Relaxed structures: Ba2PbAs2

In Ba2PbAs2, every As atom was replaced by P, Sb or Bi. Each began in the structure of Ba2PbAs2, and the atoms and the lattice relaxed within its symmetry.

Ba2PbP2 (Cmc21), held on the lattice of Ba2PbAs2, relaxed in PBEsol (VASP):
{"group": "Cmc2_1", "cell": {"a": 4.471, "b": 20.642, "c": 7.213}, "sites": [["Ba", "4a", 0, 0.3007, 0.072], ["Ba", "4a", 0, 0.4635, 0.7652], ["P", "4a", 0, 0.0804, 0.5721], ["P", "4a", 0, 0.3162, 0.5212], ["Pb", "4a", 0, 0.1075, 0.9356]]}
